Crystal record: BiFe2SbO6 (Cm)

BiFe2SbO6 was modelled from BiMn2SbO6 (Cm; itself made from BiFeO3 by substitution) by replacing Mn by Fe.

The geometry is from PBE (VASP, 520 eV cutoff) under symmetry constraints. Single-point runs followed with SCAN (VASP). Values from the machine-learned potential PET-OMat-S follow a separate relaxation.

Computing times, on virtual CPUs of a shared server
Method | k-points | One run
PBE (VASP) | 9×9×4 | 3.8 min on 8 CPUs
SCAN (VASP) | 9×9×4 | 8.2 min on 12 CPUs
PET-OMat-S | n/a | under 1 s on 1 CPU
One run is the wall time to compute the 10-atom cell from scratch, at fixed geometry with those k-points, plus any analysis of its bands, orbitals and charges, which differs between methods.

The cell's proportions changed by 32% as it relaxed. The density of states is a broadened average over interpolated bands, and can be 20% or more from the value at the Fermi level itself. The orbitals' densities at the program's own Fermi level add up to more than the PBE density of states. Two such values in three are over 10% too low, and some by half. Spin-orbit coupling is left out of the properties listed below, though the crystal holds Bi. The spins were started parallel, and another order may lie lower.

The crystal is monoclinic, Cm (No. 8), with a = 5.418 Å, b = 5.380 Å, c = 9.937 Å, β = 95.3°. Its sites are O 4b (0.315, 0.240, 0.433), 2a (0.112, 0, 0.192), 4b (0.313, 0.248, 0.933), 2a (0.092, 0, 0.691); Fe 2a (0.054, 0, 0.506), 2a (0.066, 0, 0.007); Sb 2a (0.461, 0, 0.301); Bi 2a (0.504, 0, 0.797).

Property | Method and value
Band gap (eV) | PBE gives 0.00, SCAN gives 0.93
Formation energy (eV/atom) | PBE gives −1.198
Spin moment per atom (μB) | PBE gives 0.99, SCAN gives 1.00
Volume per atom (Å³) | PBE gives 14.42, PET-OMat-S gives 14.36
Density of states at E_F (states/eV per atom) | PBE gives 0.12

It has no band gap in PBE, and the states at the Fermi level are mainly Fe d.

At 0 K, PET-OMat-S finds almost no stiffness against one strain.